Relaxed structures: Zr5N2

One point defect at a time was put into Zr5N2: N vacancy; Zr vacancy (site 1 of 3); O interstitial. The perfect cell has 28 atoms. Its lattice was held, and the atoms relaxed.

Zr5N2 (P-1), relaxed in r2SCAN:
{"group": "P-1", "cell": {"a": 5.532, "b": 6.24, "c": 7.759, "alpha": 103.16, "beta": 110.89, "gamma": 90.0}, "sites": [["N", "2i", 0.0953, 0.6971, 0.7001], ["N", "2i", 0.3953, 0.8028, 0.2999], ["Zr", "2i", 0.0803, 0.7502, 0], ["Zr", "2i", 0.1366, 0.6355, 0.409], ["Zr", "2i", 0.2725, 0.1356, 0.409], ["Zr", "2i", 0.3328, 0.0243, 0.7941], ["Zr", "2i", 0.4613, 0.5243, 0.7942]]}

Zr5N2 (P-1), relaxed in PBEsol:
{"group": "P-1", "cell": {"a": 5.485, "b": 6.176, "c": 7.674, "alpha": 103.31, "beta": 110.94, "gamma": 90.0}, "sites": [["N", "2i", 0.0952, 0.6975, 0.7004], ["N", "2i", 0.3947, 0.8024, 0.2994], ["Zr", "2i", 0.081, 0.7502, 0.9999], ["Zr", "2i", 0.1353, 0.6367, 0.4088], ["Zr", "2i", 0.2737, 0.1367, 0.4089], ["Zr", "2i", 0.3322, 0.0276, 0.7956], ["Zr", "2i", 0.4634, 0.5276, 0.7957]]}

Zr5N2 (P-1), relaxed in r2SCAN+D3(BJ)-ATM:
{"group": "P-1", "cell": {"a": 5.522, "b": 6.219, "c": 7.734, "alpha": 103.19, "beta": 110.92, "gamma": 90.0}, "sites": [["N", "2i", 0.0955, 0.6973, 0.7001], ["N", "2i", 0.3954, 0.8026, 0.2998], ["Zr", "2i", 0.0807, 0.7501, 0], ["Zr", "2i", 0.1358, 0.636, 0.4086], ["Zr", "2i", 0.273, 0.1361, 0.4086], ["Zr", "2i", 0.332, 0.0258, 0.7945], ["Zr", "2i", 0.4625, 0.5259, 0.7946]]}

A neutral N vacancy in Zr5N2 (P-1), 28-atom cell, relaxed in r2SCAN:
27
Lattice="7.2488 -2.766 0.0151 -1.5332 5.532 6.0485 -1.5332 -5.532 6.0485" pbc="T T T"
Zr -0.376 -0.454 1.515
N 1.715 -1.367 1.823
Zr 3.742 -2.379 2.196
Zr 0.769 -3.144 2.86
Zr 4.949 0.373 3.209
Zr 1.965 -0.434 3.852
N 3.998 -1.387 4.228
Zr 6.039 -2.374 4.531
N 0.95 -4.171 4.851
Zr 2.967 -3.165 5.217
Zr 3.039 2.418 5.27
Zr 0.021 -2.365 5.87
Zr -0.005 3.183 5.857
Zr 4.192 -5.893 6.236
Zr 4.147 -0.367 6.223
Zr 1.217 -5.141 6.881
Zr 1.23 0.369 6.95
N 3.236 -4.108 7.257
N 3.256 1.411 7.265
Zr 5.329 -3.243 7.572
N 0.177 -1.371 7.89
Zr 2.202 -2.372 8.264
Zr -0.811 -3.137 8.849
Zr 3.411 0.37 9.246
Zr 0.447 -0.404 9.912
N 2.479 -1.396 10.278
Zr -2.674 0.468 10.604

A neutral N vacancy in Zr5N2 (P-1), 28-atom cell, relaxed in PBEsol:
27
Lattice="7.1676 -2.7427 0.0039 -1.5253 5.4853 5.9843 -1.5253 -5.4853 5.9843" pbc="T T T"
Zr -0.373 -0.454 1.496
N 1.692 -1.354 1.799
Zr 3.702 -2.348 2.16
Zr 0.754 -3.124 2.81
Zr 4.89 0.381 3.19
Zr 1.932 -0.434 3.817
N 3.95 -1.378 4.179
Zr 5.97 -2.348 4.469
N 0.929 -4.138 4.797
Zr 2.931 -3.145 5.148
Zr 2.997 2.39 5.194
Zr 0.008 -2.341 5.791
Zr -0.016 3.156 5.776
Zr 4.14 -5.854 6.18
Zr 4.095 -0.371 6.167
Zr 1.19 -5.093 6.81
Zr 1.197 0.377 6.875
N 3.189 -4.075 7.174
N 3.206 1.399 7.179
Zr 5.257 -3.221 7.482
N 0.161 -1.359 7.8
Zr 2.169 -2.347 8.162
Zr -0.819 -3.121 8.741
Zr 3.367 0.379 9.157
Zr 0.423 -0.408 9.806
N 2.439 -1.379 10.162
Zr -2.662 0.468 10.489

A neutral N vacancy in Zr5N2 (P-1), 28-atom cell, relaxed in r2SCAN+D3(BJ)-ATM:
27
Lattice="7.2243 -2.7609 0.0126 -1.5301 5.5218 6.0274 -1.5301 -5.5218 6.0274" pbc="T T T"
Zr -0.374 -0.454 1.51
N 1.709 -1.364 1.815
Zr 3.732 -2.371 2.185
Zr 0.765 -3.142 2.841
Zr 4.933 0.376 3.205
Zr 1.953 -0.433 3.842
N 3.984 -1.383 4.214
Zr 6.023 -2.367 4.512
N 0.945 -4.163 4.833
Zr 2.959 -3.161 5.194
Zr 3.027 2.409 5.246
Zr 0.018 -2.358 5.842
Zr -0.007 3.179 5.827
Zr 4.176 -5.887 6.22
Zr 4.132 -0.37 6.208
Zr 1.208 -5.13 6.858
Zr 1.22 0.372 6.924
N 3.222 -4.102 7.23
N 3.242 1.408 7.239
Zr 5.308 -3.238 7.544
N 0.173 -1.369 7.861
Zr 2.195 -2.366 8.231
Zr -0.812 -3.137 8.814
Zr 3.397 0.374 9.22
Zr 0.439 -0.406 9.878
N 2.466 -1.392 10.242
Zr -2.67 0.467 10.566

A neutral Zr vacancy (site 1 of 3) in Zr5N2 (P-1), 28-atom cell, relaxed in r2SCAN:
27
Lattice="7.2488 -2.766 0.0151 -1.5332 5.532 6.0485 -1.5332 -5.532 6.0485" pbc="T T T"
Zr -0.325 -0.513 1.428
N 1.726 -1.396 1.837
Zr 3.715 -2.345 2.228
Zr 4.908 0.335 3.227
Zr 4.962 -5.172 3.253
Zr 1.855 -0.366 3.857
N 3.861 -1.295 4.271
N 0.961 -4.172 4.863
N 1.029 1.44 4.85
Zr 2.984 -3.143 5.227
Zr 3.026 2.427 5.249
Zr -0.001 -2.41 5.831
Zr 0.038 3.082 5.876
Zr 4.194 -5.928 6.262
Zr 4.155 -0.4 6.254
Zr 1.209 -5.146 6.886
Zr 1.262 0.427 6.895
N 3.221 -4.158 7.258
N 3.26 1.442 7.311
Zr 5.282 -3.282 7.65
N 0.161 -1.317 7.812
Zr 2.195 -2.377 8.224
Zr -0.743 -3.154 8.883
Zr -0.769 2.352 8.873
Zr 0.466 -0.368 9.889
N 2.495 -1.399 10.25
Zr -2.673 0.428 10.572

A neutral Zr vacancy (site 1 of 3) in Zr5N2 (P-1), 28-atom cell, relaxed in PBEsol:
27
Lattice="7.1676 -2.7427 0.0039 -1.5253 5.4853 5.9843 -1.5253 -5.4853 5.9843" pbc="T T T"
Zr -0.335 -0.508 1.419
N 1.702 -1.382 1.809
Zr 3.684 -2.323 2.199
Zr 4.909 -5.11 3.225
Zr 4.851 0.339 3.202
Zr 1.824 -0.372 3.815
N 3.821 -1.297 4.221
N 0.943 -4.135 4.809
N 1 1.43 4.785
Zr 2.951 -3.127 5.162
Zr 2.99 2.391 5.181
Zr -0.015 -2.378 5.755
Zr 0.021 3.075 5.792
Zr 4.144 -5.888 6.203
Zr 4.104 -0.403 6.198
Zr 1.185 -5.096 6.817
Zr 1.216 0.427 6.811
N 3.179 -4.12 7.182
N 3.202 1.422 7.214
Zr 5.223 -3.253 7.551
N 0.157 -1.316 7.737
Zr 2.161 -2.346 8.127
Zr -0.761 -3.134 8.771
Zr -0.778 2.326 8.757
Zr 0.442 -0.371 9.788
N 2.454 -1.386 10.135
Zr -2.655 0.437 10.46

A neutral Zr vacancy (site 1 of 3) in Zr5N2 (P-1), 28-atom cell, relaxed in r2SCAN+D3(BJ)-ATM:
27
Lattice="7.2243 -2.7609 0.0126 -1.5301 5.5218 6.0274 -1.5301 -5.5218 6.0274" pbc="T T T"
Zr -0.327 -0.511 1.426
N 1.721 -1.394 1.828
Zr 3.707 -2.338 2.218
Zr 4.946 -5.156 3.248
Zr 4.893 0.337 3.221
Zr 1.845 -0.368 3.845
N 3.854 -1.297 4.256
N 0.957 -4.164 4.845
N 1.018 1.434 4.83
Zr 2.978 -3.141 5.206
Zr 3.015 2.418 5.226
Zr -0.005 -2.399 5.802
Zr 0.033 3.081 5.848
Zr 4.18 -5.921 6.244
Zr 4.141 -0.403 6.238
Zr 1.2 -5.134 6.864
Zr 1.249 0.429 6.87
N 3.207 -4.15 7.233
N 3.245 1.439 7.284
Zr 5.264 -3.274 7.617
N 0.159 -1.315 7.784
Zr 2.187 -2.369 8.191
Zr -0.747 -3.152 8.845
Zr -0.77 2.345 8.835
Zr 0.457 -0.37 9.856
N 2.482 -1.397 10.213
Zr -2.668 0.429 10.535

A neutral O interstitial in Zr5N2 (P-1), 28-atom cell, relaxed in r2SCAN:
29
Lattice="7.2488 -2.766 0.0151 -1.5332 5.532 6.0485 -1.5332 -5.532 6.0485" pbc="T T T"
Zr -0.369 -0.472 1.502
N 1.728 -1.387 1.825
Zr 3.777 -2.356 2.19
O 5.955 -1.407 2.342
Zr 0.773 -3.139 2.882
Zr 4.932 0.398 3.205
Zr 1.995 -0.379 3.838
N 3.976 -1.394 4.253
Zr 6.102 -2.279 4.508
N 0.928 1.361 4.833
N 0.958 -4.167 4.867
Zr 2.987 -3.159 5.234
Zr 2.954 2.382 5.203
Zr -0.009 -2.385 5.875
Zr 0.002 3.127 5.893
Zr 4.171 -0.38 6.224
Zr 4.202 -5.955 6.323
Zr 1.196 -5.139 6.875
Zr 1.22 0.391 6.872
N 3.24 -4.135 7.26
N 3.242 1.408 7.251
Zr -1.906 -0.43 7.553
N 0.18 -1.358 7.89
Zr 2.204 -2.37 8.253
Zr -0.818 -3.13 8.849
Zr 3.411 0.357 9.262
Zr 0.45 -0.384 9.893
N 2.467 -1.393 10.293
Zr -2.68 0.457 10.596

A neutral O interstitial in Zr5N2 (P-1), 28-atom cell, relaxed in PBEsol:
29
Lattice="7.1676 -2.7427 0.0039 -1.5253 5.4853 5.9843 -1.5253 -5.4853 5.9843" pbc="T T T"
Zr -0.363 -0.473 1.488
N 1.706 -1.375 1.799
Zr 3.738 -2.329 2.154
O 5.883 -1.391 2.303
Zr 0.755 -3.124 2.827
Zr 4.877 0.401 3.181
Zr 1.96 -0.383 3.797
N 3.927 -1.383 4.203
Zr 6.029 -2.258 4.446
N 0.935 -4.133 4.809
N 0.917 1.351 4.781
Zr 2.92 2.354 5.14
Zr 2.944 -3.139 5.164
Zr -0.025 -2.356 5.793
Zr -0.012 3.109 5.807
Zr 4.123 -0.386 6.167
Zr 4.146 -5.906 6.255
Zr 1.173 -5.089 6.803
Zr 1.19 0.393 6.801
N 3.194 -4.093 7.176
N 3.194 1.393 7.165
Zr -1.9 -0.433 7.476
N 0.162 -1.348 7.8
Zr 2.167 -2.344 8.156
Zr -0.822 -3.115 8.747
Zr 3.363 0.365 9.169
Zr 0.427 -0.387 9.793
N 2.427 -1.382 10.18
Zr -2.666 0.46 10.482

A neutral O interstitial in Zr5N2 (P-1), 28-atom cell, relaxed in r2SCAN+D3(BJ)-ATM:
29
Lattice="7.2243 -2.7609 0.0126 -1.5301 5.5218 6.0274 -1.5301 -5.5218 6.0274" pbc="T T T"
Zr -0.367 -0.472 1.496
N 1.722 -1.385 1.817
Zr 3.765 -2.349 2.179
O 5.934 -1.404 2.333
Zr 0.768 -3.138 2.862
Zr 4.914 0.401 3.2
Zr 1.984 -0.381 3.827
N 3.961 -1.392 4.237
Zr 6.08 -2.276 4.492
N 0.952 -4.159 4.848
N 0.924 1.359 4.815
Zr 2.977 -3.156 5.211
Zr 2.946 2.375 5.181
Zr -0.012 -2.376 5.847
Zr -0.001 3.126 5.864
Zr 4.157 -0.384 6.208
Zr 4.186 -5.946 6.3
Zr 1.21 0.393 6.85
Zr 1.187 -5.127 6.853
N 3.227 -4.128 7.233
N 3.229 1.406 7.224
Zr -1.903 -0.431 7.526
N 0.177 -1.356 7.86
Zr 2.197 -2.363 8.221
Zr -0.816 -3.129 8.813
Zr 3.397 0.361 9.234
Zr 0.442 -0.386 9.861
N 2.456 -1.39 10.256
Zr -2.674 0.457 10.558
